Computed properties of MgZn4O5 (I-4)

The starting structure is that of ZnO (F-43m), with 1/5 of the Zn replaced by Mg in one ordered arrangement.

PBEsol: plane-wave DFT (VASP), gave the structure
HSE06@PBE: hybrid DFT (GPAW), at the PBEsol geometry
MACE-MPA-0: machine-learned potential, relaxed for itself
r2SCAN: meta-GGA DFT (VASP), at the PBEsol geometry

Computing times, on virtual CPUs of a shared server
Method | k-points | One run
PBEsol (VASP) | 6×6×6 | not given
r2SCAN (VASP) | 6×6×6 | not given
HSE06@PBE (GPAW) | 4×4×4 | 6 min on 4 CPUs
MACE-MPA-0 | n/a | under 1 s on 1 CPU
One run is the wall time to compute the 10-atom cell from scratch, at fixed geometry with those k-points, plus any analysis of its bands, orbitals and charges, which differs between methods.

Property | Method and value
Band gap (eV) | PBEsol gives 1.10, HSE06@PBE gives 2.96, r2SCAN gives 1.67
Formation energy (eV/atom) | PBEsol gives −1.728, MACE-MPA-0 gives −1.808
Volume per atom (Å³) | PBEsol gives 11.84, MACE-MPA-0 gives 12.36
Bulk modulus (GPa) | MACE-MPA-0 gives 127
Harmonic-mean electron mass (m_e) | PBEsol gives 0.187
Harmonic-mean hole mass (m_e) | PBEsol gives 0.57

In PBEsol the gap is direct; the valence edge is mainly O p and Zn d; the conduction edge is mainly Zn s and O s.

At 0 K, MACE-MPA-0 finds no imaginary vibration in a supercell of 80 atoms.

The crystal is tetragonal (I-4). Its primitive cell in POSCAR format:
MgZn4O5
1.0
3.6038 -3.6038 -2.2797
-3.6038 3.6038 -2.2797
3.6038 3.6038 2.2797
O Mg Zn
5 1 4
Direct
0.0517 0.3505 0.901
0.4495 0.1506 0.099
0.8494 0.9483 0.2988
0.25 0.75 0.5
0.6495 0.5505 0.7012
0.5 0.5 0
0.7016 0.9018 0.5998
0.0982 0.698 0.7998
0.8982 0.2984 0.2002
0.302 0.1018 0.4002

Mg has 4 O at 1.97 Å; Zn has 4 O at 1.97 to 1.98 Å.